Relaxed structures: InAl5As6

One point defect at a time was put into InAl5As6: Al vacancy (site 3 of 5); Al vacancy (site 4 of 5); O interstitial. The perfect cell has 36 atoms. Its lattice was held, and the atoms relaxed.

A neutral Al vacancy (site 3 of 5) in InAl5As6 (Cm), 36-atom cell, relaxed in PBEsol (VASP):
35
Lattice="-2.6244 0 9.3133 -7.5354 -6.0837 0.0016 7.5354 -6.0837 -0.0016" pbc="T T T"
Al 3.947 -8.137 0.55
Al -3.542 -6.084 0.561
Al 3.947 -4.03 0.55
Al 0.55 -6.084 0.952
Al 0.527 -10.164 1.071
Al 0.527 -2.004 1.071
As 1.763 -8.135 1.713
As -5.73 -6.084 1.718
As 1.763 -4.033 1.713
As -1.694 -10.156 2.178
As -1.643 -6.084 2.151
As -1.694 -2.011 2.178
Al -1.811 -8.097 3.608
Al 5.654 -6.084 3.61
Al -1.811 -4.07 3.608
Al -5.36 -6.084 4.14
Al 2.1 -8.148 4.161
Al 2.1 -4.019 4.161
As 3.393 -6.084 4.63
As -4.054 -8.098 4.695
As -4.054 -4.069 4.695
As -7.573 -6.084 5.284
As -0.058 -8.045 5.356
As -0.058 -4.123 5.356
Al -0.197 -10.119 6.7
Al -0.197 -2.048 6.7
In 3.59 -6.084 7.229
In -3.572 -7.992 7.3
In -3.572 -4.176 7.3
As -1.728 -6.084 7.783
As -2.338 -10.2 7.949
As -2.338 -1.968 7.949
As -5.975 -8.088 8.455
As 1.237 -6.084 8.463
As -5.975 -4.079 8.455

A neutral Al vacancy (site 4 of 5) in InAl5As6 (Cm), 36-atom cell, spin-polarized, relaxed in PBEsol (VASP):
35
Lattice="-2.6244 0 9.3133 -7.5354 -6.0837 0.0016 7.5354 -6.0837 -0.0016" pbc="T T T"
Al 3.981 -8.126 0.563
Al -3.473 -6.084 0.637
Al 3.981 -4.042 0.563
Al 0.536 -10.11 1.052
Al 0.536 -2.058 1.052
As 1.72 -8.011 1.591
As 1.72 -4.157 1.591
As -5.741 -6.084 1.679
As -1.485 -6.084 2.095
As -1.674 -10.119 2.193
As -1.674 -2.048 2.193
Al -1.857 -8.028 3.548
Al -1.857 -4.139 3.548
Al 5.685 -6.084 3.57
Al 2.097 -8.076 4.059
Al -5.389 -6.084 4.102
Al 2.097 -4.091 4.059
As 3.434 -6.084 4.614
As -4.101 -8.114 4.658
As -4.101 -4.053 4.658
As -0.065 -8.092 5.306
As -7.576 -6.084 5.284
As -0.065 -4.075 5.306
Al -0.171 -10.141 6.704
Al -0.171 -2.027 6.704
Al -0.257 -6.084 6.785
In 3.781 -6.084 7.2
In -3.662 -7.993 7.3
In -3.662 -4.175 7.3
As -2.299 -10.13 7.926
As -2.299 -2.038 7.926
As -2.139 -6.084 8.427
As -6.004 -8.09 8.482
As 1.53 -6.084 8.485
As -6.004 -4.078 8.482

A neutral O interstitial in InAl5As6 (Cm), 36-atom cell, relaxed in PBEsol (VASP):
37
Lattice="-2.6244 0 9.3133 -7.5354 -6.0837 0.0016 7.5354 -6.0837 -0.0016" pbc="T T T"
Al 3.915 -8.112 0.539
Al -3.507 -6.12 0.584
Al 4.028 -4.019 0.582
Al 0.454 -10.137 1.11
Al 0.454 -6.087 1.11
Al 0.609 -2.028 1.051
As 1.741 -8.112 1.729
As -5.729 -6.057 1.682
As 1.806 -4.083 1.681
As -1.649 -2.028 1.943
As -1.705 -10.275 2.301
As -1.705 -5.949 2.301
Al -1.843 -8.112 3.547
Al 5.746 -6.565 3.89
Al -1.789 -3.574 3.891
Al -5.31 -6.075 4.091
Al 2.225 -4.065 4.089
Al 2.131 -8.112 4.157
As 3.456 -6.086 4.641
As -4.079 -4.053 4.643
As -4.058 -8.112 4.669
O -1.712 -2.028 4.877
As -0.073 -8.112 5.307
As -7.395 -5.9 5.331
As 0.141 -4.239 5.33
Al -0.518 -2.028 6.261
Al -0.231 -10.08 6.773
Al -0.231 -6.143 6.773
In 3.75 -6.127 7.235
In -3.786 -4.013 7.236
In -3.862 -8.112 7.284
As -2.372 -10.144 7.974
As -2.372 -6.08 7.974
As -2.259 -2.028 7.962
As -6.207 -8.112 8.397
As 1.475 -6.072 8.511
As -6.061 -4.067 8.512
